Computed properties of Zn2PI (R3m)

The starting structure is that of HgTe (F-43m), with Te replaced by equal parts of P and I and Hg replaced by Zn in one ordered arrangement.

How was it computed?
VASP relaxed the cell in PBEsol, with PBE PAW potentials (P, Zn, I), a 450 eV cutoff, Gaussian smearing of 0.02 eV. That geometry also served for the hybrid HSE06@PBE (GPAW) and r2SCAN (GPAW). A copy was also relaxed with the machine-learned potential PET-MAD-S 1.6+D3(BJ).

Computing times, on virtual CPUs of a shared server
Method | k-points | One run
PBEsol (VASP) | 9×9×9 | not given
r2SCAN (GPAW) | 9×9×9 | 7.9 min on 4 CPUs
HSE06@PBE (GPAW) | 5×5×5 | 8.3 min on 2 CPUs
PET-MAD-S 1.6+D3(BJ) | n/a | under 1 s on 1 CPU
One run is the wall time to compute the 4-atom cell from scratch, at fixed geometry with those k-points, plus any analysis of its bands, orbitals and charges, which differs between methods.

Spin-orbit coupling is left out of the properties listed below, though the crystal holds I. The formation energy's elemental references include the I2 molecule and orthorhombic P.

Where are the atoms?
The crystal is trigonal (R3m). Its primitive cell in POSCAR format:
Zn2PI
1.0
-4.0297 0 0
2.0148 3.4898 0
-2.0148 -1.1633 -7.1419
P Zn I
1 2 1
Direct
0.8691 0.1309 0.3927
0.974 0.026 0.078
0.5314 0.4686 0.4059
0.3756 0.6244 0.8733

What does the calculation predict?
Property | Method and value
Band gap (eV) | PBEsol gives 0.79, HSE06@PBE gives 1.81, r2SCAN gives 1.34
Formation energy (eV/atom) | PBEsol gives −0.330, PET-MAD-S 1.6+D3(BJ) gives −0.458
Volume per atom (Å³) | PBEsol gives 25.11, PET-MAD-S 1.6+D3(BJ) gives 25.04
Bulk modulus (GPa) | PBEsol gives 32, PET-MAD-S 1.6+D3(BJ) gives 38
Harmonic-mean electron mass (m_e) | PBEsol gives 0.158
Harmonic-mean hole mass (m_e) | PBEsol gives 0.23
Shear modulus (GPa) | PBEsol gives 13, PET-MAD-S 1.6+D3(BJ) gives 20

In PBEsol the gap is direct.

What is known of its stability?
At 0 K, PBEsol finds no imaginary vibration at the zone centre.